Magnetic moments of Dy6Co2Sn (Immm)

The starting structure is Materials Project mp-1213286.

Method
VASP relaxed the atoms and the lattice in PBE, with PBE PAW potentials (Co, Sn_d, Dy_3), a 520 eV cutoff, Gaussian smearing of 0.1 eV and 4×4×4 k-points along the computed cell's own vectors. The spins are collinear and spin–orbit coupling is left out, so no moment has an orbital part. An atom's moment is the part within a sphere round it, so the atoms' moments needn't add up to the cell's.

Computing times, on virtual CPUs of a shared Intel Xeon server
Method | k-points | Work | Runs | Total CPU time
PBE (VASP) | 4×4×4 | 1 cell of 18 atoms, relaxed | 4 | 4.6 h
A total includes any relaxation, mostly from another method's geometry, and further runs for band edges, spin states, other properties or references, whose cells and meshes can differ.

The 4f electrons of Dy are frozen in the core, as in Dy³⁺, so no computed moment includes theirs. By Hund's rules the free ion has 10 μB, from spin and orbit together, and a crystal's field can lower that. The PBE formation energy is against the pure elements, each relaxed by the same method, and has no fitted corrections. In a test on known compounds, such values lay typically 0.05 eV per atom from measured enthalpies, and over 0.18 in one case of ten. It doesn't show whether the crystal is stable against other compounds.

Structure
The crystal is orthorhombic, Immm (No. 71), with a = 9.390 Å, b = 9.658 Å, c = 9.943 Å. These and the sites are of the conventional cell, and the computed one has 18 atoms.

Element | Site | Position | Spin moment in PBE, without the 4f electrons of Dy (μB)
Co | 4g | 0, 0.3428, 0 | 0.00
Co | 4j | 1/2, 0, 0.1130 | 0.00
Sn | 2c | 0, 0, 1/2 | 0.00
Sn | 2a | 0, 0, 0 | 0.00
Dy | 8l | 0, 0.2073, 0.2362 | 0.00
Dy | 8n | 0.2844, 0.1835, 0 | 0.00
Dy | 8m | 0.3136, 0, 0.3245 | 0.00

Results
Net spin moment of the 18-atom cell, without the 4f electrons of Dy: PBE gives 0.00 μB
Formation energy: PBE gives −0.340 eV/atom
Volume: PBE gives 25.05 Å³ per atom

In PBE the state given has no atom with a moment of 0.1 μB or more, and no gap or one of under 0.1 eV. Its spins started with sizes of 2.5 μB on Co. The crystal was first relaxed from a start with parallel spins, and two other patterns of signs were then tried at that geometry. Both ended with much the same moments as the first. An order that wasn't tried may lie lower. The relaxation kept the symmetry of the atoms and their starting spins. Any distortions of under 0.02 Å were then averaged out.